PtNiB2 (Pmn21)

PtNiB2 was modelled from FeNiB2 (Pmn21; itself made from FeB by substitution) by replacing Fe by Pt.

PBEsol: plane-wave DFT (GPAW), gave the structure
PET-OMat-S: machine-learned potential, relaxed for itself

Computing times, on virtual CPUs of a shared server
Method | k-points | One run
PBEsol (GPAW) | 12×8×10 | 2.1 min on 8 CPUs
LAK (VASP) | 12×8×10 | not given
PET-OMat-S | n/a | under 1 s on 1 CPU
One run is the wall time to compute the 8-atom cell from scratch, at fixed geometry with those k-points, plus any analysis of its bands, orbitals and charges, which differs between methods.

The cell's proportions changed by 31% as it relaxed. The density of states is a broadened average over interpolated bands, and can be 20% or more from the value at the Fermi level itself. The properties listed below are for a state with no moment on Ni.

The crystal is orthorhombic (Pmn21). Its primitive cell in POSCAR format:
PtNiB2
1.0
3.0051 0 0
0 6.559 0
0 0 3.858
B Pt Ni
4 2 2
Direct
0 0.6881 0.8758
0.5 0.7341 0.1257
0.5 0.3119 0.3758
0 0.2659 0.6257
0.5 0.8882 0.6298
0 0.1118 0.1298
0 0.5652 0.3688
0.5 0.4348 0.8688

At 0 K, PET-OMat-S finds no imaginary vibration in a supercell of 32 atoms.

Property | PBEsol | PET-OMat-S
Formation energy (eV/atom) | −0.114 | −0.073
Volume per atom (Å³) | 9.51 | 9.76
Bulk modulus (GPa) | n/a | 204
Density of states at E_F (states/eV per atom) | 0.38 | n/a

It has no band gap in PBEsol, and the states at the Fermi level are mainly Ni d and Pt d.